Relaxed structures: RuIr2Si2

In RuIr2Si2, every Ru atom was replaced by Ni, Pd or Pt. Each began in the structure of RuIr2Si2, and the atoms and the lattice relaxed within its symmetry.

RuIr2Si2 (P-3m1), relaxed in PBEsol (our DFT code):
{"group": "P-3m1", "cell": {"a": 3.968, "c": 5.091}, "sites": [["Ir", "2d", "1/3", "2/3", 0.3277], ["Ru", "1a", 0, 0, 0], ["Si", "2d", "1/3", "2/3", 0.8044]]}

RuIr2Si2 (P-3m1), relaxed in LDA (VASP):
{"group": "P-3m1", "cell": {"a": 3.958, "c": 5.083}, "sites": [["Ir", "2d", "1/3", "2/3", 0.3274], ["Ru", "1a", 0, 0, 0], ["Si", "2d", "1/3", "2/3", 0.8039]]}

RuIr2Si2 (P-3m1), relaxed in TM (VASP):
{"group": "P-3m1", "cell": {"a": 3.977, "c": 5.067}, "sites": [["Ir", "2d", "1/3", "2/3", 0.3284], ["Ru", "1a", 0, 0, 0], ["Si", "2d", "1/3", "2/3", 0.8079]]}

RuIr2Si2 (P-3m1), relaxed in HSE06 (our DFT code):
{"group": "P-3m1", "cell": {"a": 3.95, "c": 5.112}, "sites": [["Ir", "2d", "1/3", "2/3", 0.329], ["Ru", "1a", 0, 0, 0], ["Si", "2d", "1/3", "2/3", 0.8038]]}

RuIr2Si2 (P-3m1), relaxed in optB88-vdW (SIESTA):
{"group": "P-3m1", "cell": {"a": 4.007, "c": 5.241}, "sites": [["Ir", "2d", "1/3", "2/3", 0.3277], ["Ru", "1a", 0, 0, 0], ["Si", "2d", "1/3", "2/3", 0.7962]]}

NiIr2Si2 (P-3m1), relaxed in LDA (VASP):
{"group": "P-3m1", "cell": {"a": 3.911, "c": 4.983}, "sites": [["Ir", "2d", "1/3", "2/3", 0.3179], ["Ni", "1a", 0, 0, 0], ["Si", "2d", "1/3", "2/3", 0.8176]]}

NiIr2Si2 (P-3m1), relaxed in TM (VASP):
{"group": "P-3m1", "cell": {"a": 3.922, "c": 4.983}, "sites": [["Ir", "2d", "1/3", "2/3", 0.3194], ["Ni", "1a", 0, 0, 0], ["Si", "2d", "1/3", "2/3", 0.8206]]}

NiIr2Si2 (P-3m1), relaxed in HSE06 (our DFT code):
{"group": "P-3m1", "cell": {"a": 3.928, "c": 4.973}, "sites": [["Ir", "2d", "1/3", "2/3", 0.3158], ["Ni", "1a", 0, 0, 0], ["Si", "2d", "1/3", "2/3", 0.8147]]}

NiIr2Si2 (P-3m1), relaxed in optB88-vdW (SIESTA):
{"group": "P-3m1", "cell": {"a": 3.988, "c": 5.082}, "sites": [["Ir", "2d", "1/3", "2/3", 0.314], ["Ni", "1a", 0, 0, 0], ["Si", "2d", "1/3", "2/3", 0.8105]]}

PdIr2Si2 (P-3m1), relaxed in PBEsol (our DFT code):
{"group": "P-3m1", "cell": {"a": 4.031, "c": 5.078}, "sites": [["Ir", "2d", "1/3", "2/3", 0.3176], ["Pd", "1a", 0, 0, 0], ["Si", "2d", "1/3", "2/3", 0.793]]}

PdIr2Si2 (P-3m1), relaxed in LDA (VASP):
{"group": "P-3m1", "cell": {"a": 4.02, "c": 5.062}, "sites": [["Ir", "2d", "1/3", "2/3", 0.317], ["Pd", "1a", 0, 0, 0], ["Si", "2d", "1/3", "2/3", 0.7932]]}

PdIr2Si2 (P-3m1), relaxed in TM (VASP):
{"group": "P-3m1", "cell": {"a": 4.045, "c": 5.027}, "sites": [["Ir", "2d", "1/3", "2/3", 0.3176], ["Pd", "1a", 0, 0, 0], ["Si", "2d", "1/3", "2/3", 0.7994]]}

PdIr2Si2 (P-3m1), relaxed in HSE06 (our DFT code):
{"group": "P-3m1", "cell": {"a": 4.015, "c": 5.113}, "sites": [["Ir", "2d", "1/3", "2/3", 0.3191], ["Pd", "1a", 0, 0, 0], ["Si", "2d", "1/3", "2/3", 0.7876]]}

PdIr2Si2 (P-3m1), relaxed in optB88-vdW (SIESTA):
{"group": "P-3m1", "cell": {"a": 4.065, "c": 5.279}, "sites": [["Ir", "2d", "1/3", "2/3", 0.318], ["Pd", "1a", 0, 0, 0], ["Si", "2d", "1/3", "2/3", 0.7788]]}

PtIr2Si2 (P-3m1), relaxed in LDA (VASP):
{"group": "P-3m1", "cell": {"a": 3.99, "c": 5.19}, "sites": [["Ir", "2d", "1/3", "2/3", 0.3243], ["Pt", "1a", 0, 0, 0], ["Si", "2d", "1/3", "2/3", 0.7843]]}

PtIr2Si2 (P-3m1), relaxed in r2SCAN (our DFT code):
{"group": "P-3m1", "cell": {"a": 3.994, "c": 5.265}, "sites": [["Ir", "2d", "1/3", "2/3", 0.3256], ["Pt", "1a", 0, 0, 0], ["Si", "2d", "1/3", "2/3", 0.7797]]}

PtIr2Si2 (P-3m1), relaxed in TM (VASP):
{"group": "P-3m1", "cell": {"a": 4.03, "c": 5.083}, "sites": [["Ir", "2d", "1/3", "2/3", 0.3217], ["Pt", "1a", 0, 0, 0], ["Si", "2d", "1/3", "2/3", 0.7944]]}

PtIr2Si2 (P-3m1), relaxed in HSE06 (our DFT code):
{"group": "P-3m1", "cell": {"a": 3.984, "c": 5.232}, "sites": [["Ir", "2d", "1/3", "2/3", 0.3258], ["Pt", "1a", 0, 0, 0], ["Si", "2d", "1/3", "2/3", 0.7803]]}

PtIr2Si2 (P-3m1), relaxed in optB88-vdW (SIESTA):
{"group": "P-3m1", "cell": {"a": 4.029, "c": 5.414}, "sites": [["Ir", "2d", "1/3", "2/3", 0.3263], ["Pt", "1a", 0, 0, 0], ["Si", "2d", "1/3", "2/3", 0.7736]]}

NiIr2Si2 (P-3m1), held on the lattice of RuIr2Si2, relaxed in PBEsol (our DFT code):
{"group": "P-3m1", "cell": {"a": 3.967, "c": 5.092}, "sites": [["Ir", "2d", "1/3", "2/3", 0.3153], ["Ni", "1a", 0, 0, 0], ["Si", "2d", "1/3", "2/3", 0.8129]]}

NiIr2Si2 (P-3m1), held on the lattice of RuIr2Si2, relaxed in LDA (VASP):
{"group": "P-3m1", "cell": {"a": 3.958, "c": 5.083}, "sites": [["Ir", "2d", "1/3", "2/3", 0.3148], ["Ni", "1a", 0, 0, 0], ["Si", "2d", "1/3", "2/3", 0.8131]]}

NiIr2Si2 (P-3m1), held on the lattice of RuIr2Si2, relaxed in r2SCAN (our DFT code):
{"group": "P-3m1", "cell": {"a": 3.973, "c": 5.115}, "sites": [["Ir", "2d", "1/3", "2/3", 0.3138], ["Ni", "1a", 0, 0, 0], ["Si", "2d", "1/3", "2/3", 0.8114]]}

NiIr2Si2 (P-3m1), held on the lattice of RuIr2Si2, relaxed in TM (VASP):
{"group": "P-3m1", "cell": {"a": 3.978, "c": 5.066}, "sites": [["Ir", "2d", "1/3", "2/3", 0.316], ["Ni", "1a", 0, 0, 0], ["Si", "2d", "1/3", "2/3", 0.8168]]}

NiIr2Si2 (P-3m1), held on the lattice of RuIr2Si2, relaxed in HSE06 (our DFT code):
{"group": "P-3m1", "cell": {"a": 3.95, "c": 5.112}, "sites": [["Ir", "2d", "1/3", "2/3", 0.3141], ["Ni", "1a", 0, 0, 0], ["Si", "2d", "1/3", "2/3", 0.8101]]}

NiIr2Si2 (P-3m1), held on the lattice of RuIr2Si2, relaxed in optB88-vdW (SIESTA):
{"group": "P-3m1", "cell": {"a": 4.007, "c": 5.241}, "sites": [["Ir", "2d", "1/3", "2/3", 0.3125], ["Ni", "1a", 0, 0, 0], ["Si", "2d", "1/3", "2/3", 0.8051]]}
